Relaxed structures: La2Ni3AlGe4

In La2Ni3AlGe4, one Ge atom in 12 (site 1 of 3) was replaced by Si, As or In. All runs used one cell of 30 atoms, in which the atoms and the lattice relaxed.

La2Ni3AlGe4 (C222), relaxed in r2SCAN:
{"group": "C222", "cell": {"a": 5.893, "b": 5.894, "c": 10.176}, "sites": [["Al", "2b", 0, 0.5, 0], ["Ge", "2c", 0, 0.5, 0.5], ["Ge", "2d", 0, 0, 0.5], ["Ge", "4k", 0.25, 0.25, 0.1438], ["La", "4k", 0.25, 0.25, 0.7392], ["Ni", "2a", 0, 0, 0], ["Ni", "4k", 0.25, 0.25, 0.3821]]}

La2Ni3AlGe4 (C222), relaxed in PBEsol:
{"group": "C222", "cell": {"a": 5.846, "b": 5.847, "c": 10.094}, "sites": [["Al", "2b", 0, 0.5, 0], ["Ge", "2c", 0, 0.5, 0.5], ["Ge", "2d", 0, 0, 0.5], ["Ge", "4k", 0.25, 0.25, 0.145], ["La", "4k", 0.25, 0.25, 0.7397], ["Ni", "2a", 0, 0, 0], ["Ni", "4k", 0.25, 0.25, 0.3812]]}

La2Ni3AlGe4 (started in C222), relaxed in HSE06:
{"group": "P-4m2", "cell": {"a": 4.171, "c": 10.104}, "sites": [["Al", "1b", 0.5, 0.5, 0], ["Ge", "1c", 0.5, 0.5, 0.5], ["Ge", "1d", 0, 0, 0.5], ["Ge", "2g", 0, 0.5, 0.1448], ["La", "2g", 0, 0.5, 0.7395], ["Ni", "1a", 0, 0, 0], ["Ni", "2g", 0, 0.5, 0.3849]]}

Si substituting for Ge (site 1 of 3) in La2Ni3AlGe4 (C222), 1 in 12, relaxed in r2SCAN:
{"group": "C222", "cell": {"a": 5.881, "b": 17.641, "c": 10.169}, "sites": [["Al", "2b", 0, 0.5, 0], ["Al", "4g", 0, 0.1671, 0], ["Ge", "2d", 0, 0, 0.5], ["Ge", "4h", 0, 0.1653, 0.5], ["Ge", "4h", 0, 0.3347, 0.5], ["Ge", "4k", 0.25, 0.25, 0.1448], ["Ge", "8l", 0.2497, 0.4166, 0.856], ["La", "4k", 0.25, 0.25, 0.7376], ["La", "8l", 0.2499, 0.0832, 0.261], ["Ni", "2a", 0, 0, 0], ["Ni", "4g", 0, 0.3329, 0], ["Ni", "4k", 0.25, 0.25, 0.3837], ["Ni", "8l", 0.2447, 0.419, 0.6163], ["Si", "2c", 0, 0.5, 0.5]]}

Si substituting for Ge (site 1 of 3) in La2Ni3AlGe4 (C222), 1 in 12, relaxed in PBEsol:
{"group": "C222", "cell": {"a": 5.836, "b": 17.507, "c": 10.08}, "sites": [["Al", "2b", 0, 0.5, 0], ["Al", "4g", 0, 0.1669, 0], ["Ge", "2d", 0, 0, 0.5], ["Ge", "4h", 0, 0.1654, 0.5], ["Ge", "4h", 0, 0.3344, 0.5], ["Ge", "4k", 0.25, 0.25, 0.1458], ["Ge", "8l", 0.2497, 0.4166, 0.8546], ["La", "4k", 0.25, 0.25, 0.7384], ["La", "8l", 0.2499, 0.0832, 0.2605], ["Ni", "2a", 0, 0, 0], ["Ni", "4g", 0, 0.3331, 0], ["Ni", "4k", 0.25, 0.25, 0.3827], ["Ni", "8l", 0.2448, 0.4189, 0.6171], ["Si", "2c", 0, 0.5, 0.5]]}

Si substituting for Ge (site 1 of 3) in La2Ni3AlGe4 (C222), 1 in 12, relaxed in HSE06:
{"group": "C222", "cell": {"a": 5.885, "b": 17.657, "c": 10.096}, "sites": [["Al", "2b", 0, 0.5, 0], ["Al", "4g", 0, 0.167, 0], ["Ge", "2d", 0, 0, 0.5], ["Ge", "4h", 0, 0.1653, 0.5], ["Ge", "4h", 0, 0.3344, 0.5], ["Ge", "4k", 0.25, 0.25, 0.1455], ["Ge", "8l", 0.2497, 0.4166, 0.855], ["La", "4k", 0.25, 0.25, 0.7382], ["La", "8l", 0.25, 0.0832, 0.2607], ["Ni", "2a", 0, 0, 0], ["Ni", "4g", 0, 0.333, 0], ["Ni", "4k", 0.25, 0.25, 0.3862], ["Ni", "8l", 0.2448, 0.4189, 0.6138], ["Si", "2c", 0, 0.5, 0.5]]}

As substituting for Ge (site 1 of 3) in La2Ni3AlGe4 (C222), 1 in 12, relaxed in r2SCAN:
{"group": "C222", "cell": {"a": 5.91, "b": 17.726, "c": 10.136}, "sites": [["Al", "2b", 0, 0.5, 0], ["Al", "4g", 0, 0.1643, 0], ["As", "2c", 0, 0.5, 0.5], ["Ge", "2d", 0, 0, 0.5], ["Ge", "4h", 0, 0.1678, 0.5], ["Ge", "4h", 0, 0.33, 0.5], ["Ge", "4k", 0.25, 0.25, 0.141], ["Ge", "8l", 0.2495, 0.4173, 0.8547], ["La", "4k", 0.25, 0.25, 0.7418], ["La", "8l", 0.25, 0.0835, 0.2626], ["Ni", "2a", 0, 0, 0], ["Ni", "4g", 0, 0.3355, 0], ["Ni", "4k", 0.25, 0.25, 0.3793], ["Ni", "8l", 0.2472, 0.4162, 0.6147]]}

As substituting for Ge (site 1 of 3) in La2Ni3AlGe4 (C222), 1 in 12, relaxed in PBEsol:
{"group": "C222", "cell": {"a": 5.86, "b": 17.582, "c": 10.056}, "sites": [["Al", "2b", 0, 0.5, 0], ["Al", "4g", 0, 0.1646, 0], ["As", "2c", 0, 0.5, 0.5], ["Ge", "2d", 0, 0, 0.5], ["Ge", "4h", 0, 0.1675, 0.5], ["Ge", "4h", 0, 0.3305, 0.5], ["Ge", "4k", 0.25, 0.25, 0.1424], ["Ge", "8l", 0.2496, 0.4172, 0.8537], ["La", "4k", 0.25, 0.25, 0.7419], ["La", "8l", 0.2499, 0.4166, 0.2619], ["Ni", "2a", 0, 0, 0], ["Ni", "4g", 0, 0.335, 0], ["Ni", "4k", 0.25, 0.25, 0.3787], ["Ni", "8l", 0.2472, 0.4165, 0.6161]]}

As substituting for Ge (site 1 of 3) in La2Ni3AlGe4 (C222), 1 in 12, relaxed in HSE06:
{"group": "C222", "cell": {"a": 5.915, "b": 17.746, "c": 10.05}, "sites": [["Al", "2b", 0, 0.5, 0], ["Al", "4g", 0, 0.1645, 0], ["As", "2c", 0, 0.5, 0.5], ["Ge", "2d", 0, 0, 0.5], ["Ge", "4h", 0, 0.1678, 0.5], ["Ge", "4h", 0, 0.3302, 0.5], ["Ge", "4k", 0.25, 0.25, 0.1416], ["Ge", "8l", 0.2498, 0.4172, 0.8541], ["La", "4k", 0.25, 0.25, 0.7421], ["La", "8l", 0.2497, 0.4167, 0.262], ["Ni", "2a", 0, 0, 0], ["Ni", "4g", 0, 0.3354, 0], ["Ni", "4k", 0.25, 0.25, 0.3824], ["Ni", "8l", 0.247, 0.4164, 0.6112]]}

In substituting for Ge (site 1 of 3) in La2Ni3AlGe4 (C222), 1 in 12, relaxed in r2SCAN:
{"group": "C222", "cell": {"a": 5.906, "b": 17.724, "c": 10.272}, "sites": [["Al", "2b", 0, 0.5, 0], ["Al", "4g", 0, 0.1693, 0], ["Ge", "2d", 0, 0, 0.5], ["Ge", "4h", 0, 0.168, 0.5], ["Ge", "4h", 0, 0.3345, 0.5], ["Ge", "4k", 0.25, 0.25, 0.1455], ["Ge", "8l", 0.2497, 0.416, 0.859], ["In", "2c", 0, 0.5, 0.5], ["La", "4k", 0.25, 0.25, 0.7388], ["La", "8l", 0.2468, 0.0843, 0.2556], ["Ni", "2a", 0, 0, 0], ["Ni", "4g", 0, 0.3315, 0], ["Ni", "4k", 0.25, 0.25, 0.3827], ["Ni", "8l", 0.2361, 0.0875, 0.6256]]}

In substituting for Ge (site 1 of 3) in La2Ni3AlGe4 (C222), 1 in 12, relaxed in PBEsol:
{"group": "C222", "cell": {"a": 5.859, "b": 17.579, "c": 10.19}, "sites": [["Al", "2b", 0, 0.5, 0], ["Al", "4g", 0, 0.169, 0], ["Ge", "2d", 0, 0, 0.5], ["Ge", "4h", 0, 0.1682, 0.5], ["Ge", "4h", 0, 0.3343, 0.5], ["Ge", "4k", 0.25, 0.25, 0.1464], ["Ge", "8l", 0.2496, 0.4161, 0.8579], ["In", "2c", 0, 0.5, 0.5], ["La", "4k", 0.25, 0.25, 0.7397], ["La", "8l", 0.2469, 0.0843, 0.2553], ["Ni", "2a", 0, 0, 0], ["Ni", "4g", 0, 0.3319, 0], ["Ni", "4k", 0.25, 0.25, 0.3813], ["Ni", "8l", 0.236, 0.0876, 0.626]]}

In substituting for Ge (site 1 of 3) in La2Ni3AlGe4 (C222), 1 in 12, relaxed in HSE06:
{"group": "C222", "cell": {"a": 5.911, "b": 17.732, "c": 10.212}, "sites": [["Al", "2b", 0, 0.5, 0], ["Al", "4g", 0, 0.1689, 0], ["Ge", "2d", 0, 0, 0.5], ["Ge", "4h", 0, 0.1682, 0.5], ["Ge", "4h", 0, 0.3342, 0.5], ["Ge", "4k", 0.25, 0.25, 0.1458], ["Ge", "8l", 0.2494, 0.4162, 0.8578], ["In", "2c", 0, 0.5, 0.5], ["La", "4k", 0.25, 0.25, 0.7395], ["La", "8l", 0.2463, 0.0846, 0.2553], ["Ni", "2a", 0, 0, 0], ["Ni", "4g", 0, 0.3321, 0], ["Ni", "4k", 0.25, 0.25, 0.3842], ["Ni", "8l", 0.2363, 0.0876, 0.6233]]}
